Computed properties of Cs2TeO4 (I-42m)

Cs2TeO4 was built from Rb2TeO4 (I-42m) by replacing Rb by Cs.

How was it computed?
We optimised the atoms and lattice with plane-wave r2SCAN in our DFT code, keeping the symmetry. We then ran the hybrid HSE06 (VASP) on the result. For comparison we relaxed it with PBEsol (VASP) and the machine-learned potential SevenNet-0+D3(BJ).

Computing times, on virtual CPUs of a shared AMD EPYC server
Method | k-points | One run
r2SCAN (our DFT code) | 5×5×5 | 47 s on 1 CPU
PBEsol (VASP) | 5×5×5 | not given
r2SCAN+D3(BJ)-ATM (our DFT code) | 5×5×5 | 97 s on 1 CPU
SCAN+rVV10 (VASP) | 5×5×5 | not given
HSE12s (our DFT code) | 3×3×3 | 34 s on 1 CPU
HSE06 (VASP) | 3×3×3 | not given
HSE06+BSE (VASP) | 5×5×5 | not given
SevenNet-0+D3(BJ) | n/a | under 1 s on 1 CPU
One run is the wall time to compute the 7-atom cell from scratch, at fixed geometry with those k-points, plus any analysis of its bands, orbitals and charges, which differs between methods. The time of a method with +BSE in its name includes its semilocal bands and screening, but not the run whose gap it borrows.

Spin-orbit coupling is left out of the properties listed below, though the crystal holds Te.

What does the calculation predict?
Property | Method and value
Band gap (eV) | r2SCAN gives 3.79, HSE06 gives 4.88, PBEsol gives 3.05
Formation energy (eV/atom) | r2SCAN gives −1.467, PBEsol gives −1.427, SevenNet-0+D3(BJ) gives −1.439
Volume per atom (Å³) | r2SCAN gives 33.72, PBEsol gives 33.02, SevenNet-0+D3(BJ) gives 33.73
Mean static permittivity | PBEsol gives 4.5
Bulk modulus (GPa) | PBEsol gives 15
Harmonic-mean electron mass (m_e) | r2SCAN gives 0.763, PBEsol gives 0.833

In r2SCAN the gap is nearly direct; the valence edge is mainly O p; the conduction edge is mainly Cs s and O p. Excitons were added by the Bethe-Salpeter equation (HSE06+BSE, in VASP), on PBEsol bands moved rigidly to the gap of HSE06. In tests, such excitons' binding energies lay up to 35% above those of published calculations. The ions are held still. In a polar crystal their screening weakens the real binding, at times severalfold if it is well under 1 eV. HSE06's gap is often 1 to 3 eV too narrow in a wide-gap crystal, and about 1 eV in a thin film, which puts the excitons too low by as much, and an index up to 15% too high. In HSE06+BSE, the lowest direct exciton's binding energy is 3.05 eV and the lowest bright exciton's energy is 2.98 eV. The binding energy counts from the smallest direct gap, and that exciton is dark or weak.

What is known of its stability?
At 0 K, r2SCAN finds a vibration that is very soft or unstable, though PBEsol finds no imaginary vibration at the zone centre.

Where are the atoms?
The crystal is tetragonal (I-42m). Its primitive cell in extended XYZ format, in Å:
7
Lattice="-3.498 3.498 4.8225 3.498 -3.498 4.8225 3.498 3.498 -4.8225" pbc="T T T"
O 1.062 1.062 1.034
O -2.436 2.436 3.788
O 2.436 2.436 5.857
O 2.436 -2.436 3.788
Cs 0 3.498 2.411
Cs 3.498 0 2.411
Te 0 0 0

Cs has 4 O at 2.99 Å; Te has 4 O at 1.82 Å.